Relaxed structures: Cu2CdSnS4

A uniaxial stress strained Cu2CdSnS4 along [100]. Positive strain is tensile. The atoms and the rest of the lattice relaxed, so that the only stress is the imposed one.

Cu2CdSnS4 (I-42m), relaxed in BEEF-vdW (VASP):
{"group": "I-42m", "cell": {"a": 5.679, "c": 11.084}, "sites": [["Cd", "2a", 0, 0, 0], ["Cu", "4d", 0, 0.5, 0.25], ["S", "8i", 0.241, 0.241, 0.6389], ["Sn", "2b", 0, 0, 0.5]]}

Cu2CdSnS4 (I-42m), relaxed in B1WC (VASP):
{"group": "I-42m", "cell": {"a": 5.541, "c": 10.772}, "sites": [["Cd", "2a", 0, 0, 0], ["Cu", "4d", 0, 0.5, 0.25], ["S", "8i", 0.2413, 0.2413, 0.6389], ["Sn", "2b", 0, 0, 0.5]]}

Cu2CdSnS4 (I-42m), relaxed in LDA (CP2K):
{"group": "I-42m", "cell": {"a": 5.486, "c": 10.751}, "sites": [["Cd", "2a", 0, 0, 0], ["Cu", "4d", 0, 0.5, 0.25], ["S", "8i", 0.2422, 0.2422, 0.6418], ["Sn", "2b", 0, 0, 0.5]]}

Cu2CdSnS4 (I-42m), +1.2% uniaxial strain along [100], relaxed in r2SCAN (our DFT code):
{"group": "I222", "cell": {"a": 5.553, "b": 5.649, "c": 10.833}, "sites": [["Cd", "2a", 0, 0, 0], ["Cu", "4j", 0, 0.5, 0.2508], ["S", "8k", 0.2419, 0.2411, 0.3602], ["Sn", "2c", 0, 0, 0.5]]}

Cu2CdSnS4 (I-42m), +1.2% uniaxial strain along [100], relaxed in PBEsol (our DFT code):
{"group": "I222", "cell": {"a": 5.499, "b": 5.596, "c": 10.782}, "sites": [["Cd", "2a", 0, 0, 0], ["Cu", "4j", 0, 0.5, 0.2506], ["S", "8k", 0.2441, 0.2434, 0.3583], ["Sn", "2c", 0, 0, 0.5]]}

Cu2CdSnS4 (I-42m), +1.2% uniaxial strain along [100], relaxed in HSE06 (our DFT code):
{"group": "I222", "cell": {"a": 5.588, "b": 5.684, "c": 10.868}, "sites": [["Cd", "2a", 0, 0, 0], ["Cu", "4j", 0, 0.5, 0.2506], ["S", "8k", 0.2402, 0.2395, 0.3635], ["Sn", "2c", 0, 0, 0.5]]}

Cu2CdSnS4 (I-42m), +2.4% uniaxial strain along [100], relaxed in r2SCAN (our DFT code):
{"group": "I222", "cell": {"a": 5.524, "b": 5.716, "c": 10.786}, "sites": [["Cd", "2a", 0, 0, 0], ["Cu", "4j", 0, 0.5, 0.2515], ["S", "8k", 0.2422, 0.2406, 0.3601], ["Sn", "2c", 0, 0, 0.5]]}

Cu2CdSnS4 (I-42m), +2.4% uniaxial strain along [100], relaxed in PBEsol (our DFT code):
{"group": "I222", "cell": {"a": 5.469, "b": 5.662, "c": 10.736}, "sites": [["Cd", "2a", 0, 0, 0], ["Cu", "4j", 0, 0.5, 0.2512], ["S", "8k", 0.2444, 0.2429, 0.3582], ["Sn", "2c", 0, 0, 0.5]]}

Cu2CdSnS4 (I-42m), +2.4% uniaxial strain along [100], relaxed in HSE06 (our DFT code):
{"group": "I222", "cell": {"a": 5.559, "b": 5.752, "c": 10.821}, "sites": [["Cd", "2a", 0, 0, 0], ["Cu", "4j", 0, 0.5, 0.2513], ["S", "8k", 0.2405, 0.239, 0.3634], ["Sn", "2c", 0, 0, 0.5]]}

Cu2CdSnS4 (I-42m), +3.6% uniaxial strain along [100], relaxed in r2SCAN (our DFT code):
{"group": "I222", "cell": {"a": 5.496, "b": 5.783, "c": 10.741}, "sites": [["Cd", "2a", 0, 0, 0], ["Cu", "4j", 0, 0.5, 0.2523], ["S", "8k", 0.2425, 0.24, 0.36], ["Sn", "2c", 0, 0, 0.5]]}

Cu2CdSnS4 (I-42m), +3.6% uniaxial strain along [100], relaxed in PBEsol (our DFT code):
{"group": "I222", "cell": {"a": 5.44, "b": 5.729, "c": 10.69}, "sites": [["Cd", "2a", 0, 0, 0], ["Cu", "4j", 0, 0.5, 0.2521], ["S", "8k", 0.2448, 0.2424, 0.3581], ["Sn", "2c", 0, 0, 0.5]]}

Cu2CdSnS4 (I-42m), +3.6% uniaxial strain along [100], relaxed in BEEF-vdW (VASP):
{"group": "I222", "cell": {"a": 5.595, "b": 5.883, "c": 10.936}, "sites": [["Cd", "2a", 0, 0, 0], ["Cu", "4j", 0, 0.5, 0.252], ["S", "8k", 0.2418, 0.2396, 0.3607], ["Sn", "2c", 0, 0, 0.5]]}

Cu2CdSnS4 (I-42m), +3.6% uniaxial strain along [100], relaxed in B1WC (VASP):
{"group": "I222", "cell": {"a": 5.452, "b": 5.74, "c": 10.63}, "sites": [["Cd", "2a", 0, 0, 0], ["Cu", "4j", 0, 0.5, 0.2524], ["S", "8k", 0.2424, 0.2397, 0.3608], ["Sn", "2c", 0, 0, 0.5]]}

Cu2CdSnS4 (I-42m), +3.6% uniaxial strain along [100], relaxed in HSE06 (our DFT code):
{"group": "I222", "cell": {"a": 5.531, "b": 5.819, "c": 10.775}, "sites": [["Cd", "2a", 0, 0, 0], ["Cu", "4j", 0, 0.5, 0.252], ["S", "8k", 0.2408, 0.2384, 0.3634], ["Sn", "2c", 0, 0, 0.5]]}

Cu2CdSnS4 (I-42m), +3.6% uniaxial strain along [100], relaxed in LDA (CP2K):
{"group": "I222", "cell": {"a": 5.397, "b": 5.683, "c": 10.615}, "sites": [["Cd", "2a", 0, 0, 0], ["Cu", "4j", 0, 0.5, 0.2523], ["S", "8k", 0.2432, 0.2406, 0.3578], ["Sn", "2c", 0, 0, 0.5]]}

Cu2CdSnS4 (I-42m), +3.6% uniaxial strain along [100], other dimensions held, relaxed in r2SCAN (our DFT code):
{"group": "I222", "cell": {"a": 5.582, "b": 5.783, "c": 10.882}, "sites": [["Cd", "2a", 0, 0, 0], ["Cu", "4j", 0, 0.5, 0.2513], ["S", "8k", 0.2415, 0.2401, 0.3607], ["Sn", "2c", 0, 0, 0.5]]}

Cu2CdSnS4 (I-42m), +3.6% uniaxial strain along [100], other dimensions held, relaxed in PBEsol (our DFT code):
{"group": "I222", "cell": {"a": 5.53, "b": 5.729, "c": 10.83}, "sites": [["Cd", "2a", 0, 0, 0], ["Cu", "4j", 0, 0.5, 0.2511], ["S", "8k", 0.2438, 0.2424, 0.3585], ["Sn", "2c", 0, 0, 0.5]]}

Cu2CdSnS4 (I-42m), +3.6% uniaxial strain along [100], other dimensions held, relaxed in HSE06 (our DFT code):
{"group": "I222", "cell": {"a": 5.617, "b": 5.819, "c": 10.917}, "sites": [["Cd", "2a", 0, 0, 0], ["Cu", "4j", 0, 0.5, 0.2511], ["S", "8k", 0.2398, 0.2383, 0.3643], ["Sn", "2c", 0, 0, 0.5]]}
